Relaxed structures: MgCdTe2

Biaxial strain was applied to MgCdTe2 in the (0001) plane. Positive strain is tensile. The atoms and the rest of the lattice relaxed, so that the only stress is the imposed one.

MgCdTe2 (P3m1), -1.5% biaxial strain in the (0001) plane, relaxed in PBEsol (VASP):
{"group": "P3m1", "cell": {"a": 4.507, "c": 7.558}, "sites": [["Cd", "1c", "2/3", "1/3", 0.9955], ["Mg", "1b", "1/3", "2/3", 0.4998], ["Te", "1b", "1/3", "2/3", 0.1304], ["Te", "1c", "2/3", "1/3", 0.6244]]}

MgCdTe2 (P3m1), -0.75% biaxial strain in the (0001) plane, relaxed in PBEsol (VASP):
{"group": "P3m1", "cell": {"a": 4.541, "c": 7.51}, "sites": [["Cd", "1c", "2/3", "1/3", 0.997], ["Mg", "1b", "1/3", "2/3", 0.5012], ["Te", "1b", "1/3", "2/3", 0.129], ["Te", "1c", "2/3", "1/3", 0.6228]]}

MgCdTe2 (P3m1), +0.75% biaxial strain in the (0001) plane, relaxed in PBEsol (VASP):
{"group": "P3m1", "cell": {"a": 4.61, "c": 7.416}, "sites": [["Cd", "1c", "2/3", "1/3", 0.9998], ["Mg", "1b", "1/3", "2/3", 0.504], ["Te", "1b", "1/3", "2/3", 0.1265], ["Te", "1c", "2/3", "1/3", 0.6197]]}

MgCdTe2 (P3m1), +1.5% biaxial strain in the (0001) plane, relaxed in PBEsol (VASP):
{"group": "P3m1", "cell": {"a": 4.644, "c": 7.369}, "sites": [["Cd", "1c", "2/3", "1/3", 0.0012], ["Mg", "1b", "1/3", "2/3", 0.5055], ["Te", "1b", "1/3", "2/3", 0.1252], ["Te", "1c", "2/3", "1/3", 0.6182]]}

MgCdTe2 (P3m1), +1.5% biaxial strain in the (0001) plane, other dimensions held, relaxed in PBEsol (VASP):
{"group": "P3m1", "cell": {"a": 4.644, "c": 7.463}, "sites": [["Cd", "1c", "2/3", "1/3", 0], ["Mg", "1b", "1/3", "2/3", 0.5039], ["Te", "1b", "1/3", "2/3", 0.1261], ["Te", "1c", "2/3", "1/3", 0.62]]}
